Relaxed structures: Li2Fe2CS

In Li2Fe2CS, one C atom in 4 was replaced by N or As. All runs used one cell of 24 atoms, in which the atoms and the lattice relaxed.

Li2Fe2CS (P4mm), relaxed in PBEsol (Quantum ESPRESSO):
{"group": "P4mm", "cell": {"a": 3.501, "c": 5.382}, "sites": [["C", "1b", 0.5, 0.5, 0.8261], ["Fe", "2c", 0, 0.5, 0.9774], ["Li", "1a", 0, 0, 0.6425], ["Li", "1b", 0.5, 0.5, 0.369], ["S", "1a", 0, 0, 0.2076]]}

N substituting for C in Li2Fe2CS (P4mm), 1 in 4, relaxed in PBEsol (Quantum ESPRESSO):
{"group": "I4mm", "cell": {"a": 6.987, "c": 10.727}, "sites": [["C", "2a", 0, 0, 0.8315], ["C", "4b", 0, 0.5, 0.3391], ["Fe", "8d", 0, 0.2482, 0.2705], ["Fe", "8d", 0, 0.2525, 0.7528], ["Li", "2a", 0, 0, 0.0796], ["Li", "2a", 0, 0, 0.5465], ["Li", "4b", 0, 0.5, 0.0623], ["Li", "8c", 0.2232, 0.2232, 0.9287], ["N", "2a", 0, 0, 0.347], ["S", "8c", 0.2435, 0.2435, 0.1461]]}

As substituting for C in Li2Fe2CS (P4mm), 1 in 4, relaxed in PBEsol (Quantum ESPRESSO):
{"group": "I4mm", "cell": {"a": 7.13, "c": 11.019}, "sites": [["As", "2a", 0, 0, 0.3782], ["C", "2a", 0, 0, 0.8235], ["C", "4b", 0, 0.5, 0.3277], ["Fe", "8d", 0, 0.2492, 0.7572], ["Fe", "8d", 0, 0.264, 0.2561], ["Li", "2a", 0, 0, 0.0787], ["Li", "2a", 0, 0, 0.5972], ["Li", "4b", 0, 0.5, 0.0618], ["Li", "8c", 0.2407, 0.2407, 0.9266], ["S", "8c", 0.2484, 0.2484, 0.146]]}
